Relaxed structures: NaBiTe2

Films of NaBiTe2 with (11-20) faces were cut to different thicknesses. Each has the bulk's composition, and bare surfaces. Indices refer to the conventional cell of the ordered crystal (R3m). The in-plane lattice was held at the bulk's, and all atoms relaxed.

The (11-20) surface of NaBiTe2 (R3m), 5.2 Å film, relaxed in PBEsol (GPAW):
8
Lattice="9.012 0.0141 0 -2.9243 6.7221 0 0 0 15.6233" pbc="T T F"
Te 0.956 5.015 5.957
Bi 3.143 3.365 6.395
Te 5.457 5.196 6.83
Na -1.096 3.254 7.307
Na 1.948 6.622 8.316
Te 2.413 1.828 8.793
Bi -2.825 6.719 9.229
Te 6.924 1.661 9.666

The (11-20) surface of NaBiTe2 (R3m), 7.9 Å film, relaxed in PBEsol (GPAW):
12
Lattice="9.012 0.0141 0 -2.9243 6.7221 0 0 0 18.2465" pbc="T T F"
Te 1.003 5.31 6.292
Bi 3.083 3.468 6.54
Te 5.482 5.074 6.648
Na -1.076 3.167 6.831
Te 6.922 1.546 9.123
Te 2.654 2.14 9.123
Na 1.667 6.296 9.123
Bi 6.165 6.482 9.123
Na -1.076 3.167 11.415
Te 5.482 5.074 11.598
Bi 3.083 3.468 11.707
Te 1.003 5.31 11.955

The (11-20) surface of NaBiTe2 (R3m), 10.5 Å film, relaxed in PBEsol (GPAW):
16
Lattice="9.012 0.0141 0 -2.9243 6.7221 0 0 0 20.8698" pbc="T T F"
Te 0.904 5.213 6.029
Bi 3.001 3.449 6.307
Na 5.225 0.067 8.335
Te 2.165 1.432 8.291
Na -0.446 3.64 8.322
Te 4.888 4.606 8.298
Te 6.947 1.85 10.22
Bi 3.129 3.326 10.409
Bi -2.839 6.68 10.461
Te 0.978 5.204 10.65
Na 5.522 0.286 12.548
Na -0.743 3.421 12.534
Te 1.844 1.238 12.572
Te 5.209 4.8 12.578
Bi 8.969 0.095 14.562
Te 6.872 1.859 14.841
